CrSiMo2N4 (P-3m1)

CrSiMo2N4 was modelled from CrMoN2 (P63/mmc; itself made from MoN by substitution) by making a 2 + 2 superlattice of Cr and Si (0001) planes (on the ordered crystal's own axes).

Structure relaxed by PBEsol in the program VASP. Relaxed separately: the machine-learned potential SevenNet-0.

Computing times, on virtual CPUs of a shared server
Method | k-points | One run
PBEsol (VASP) | 14×14×2 | 5.4 min on 2 CPUs
SevenNet-0 | n/a | under 1 s on 1 CPU
One run is the wall time to compute the 16-atom cell from scratch, at fixed geometry with those k-points, plus any analysis of its bands, orbitals and charges, which differs between methods.

A machine-learned potential finds that this structure, once disturbed, distorts and gains at least 158 meV per atom. The properties listed below are for a state with no moment on Cr. The density of states is a broadened average over interpolated bands, and can be 20% or more from the value at the Fermi level itself.

The crystal is trigonal (P-3m1). Its primitive cell in POSCAR format:
CrSiMo2N4
1.0
2.7306 0 0
-1.3653 2.3647 0
0 0 21.984
N Si Cr Mo
8 2 2 4
Direct
0.3333 0.6667 0.1789
0.3333 0.6667 0.6831
0.6667 0.3333 0.3211
0.6667 0.3333 0.8169
0.6667 0.3333 0.4302
0.6667 0.3333 0.931
0.3333 0.6667 0.0698
0.3333 0.6667 0.569
0 0 0.1237
0 0 0.3763
0 0 0.6266
0 0 0.8734
0 0 0.25
0 0 0.75
0 0 0.9965
0 0 0.5035

Formation energy (eV/atom): PBEsol gives −0.439, SevenNet-0 gives −0.313
Volume per atom (Å³): PBEsol gives 8.87, SevenNet-0 gives 9.42
Density of states within 0.4 eV of E_F (states/eV per atom): PBEsol gives 0.48

It has no band gap in PBEsol, and the states at the Fermi level are mainly Mo d and Cr d.

At 0 K, SevenNet-0 finds it unstable, with imaginary vibration at the zone centre (down to 272i cm⁻¹).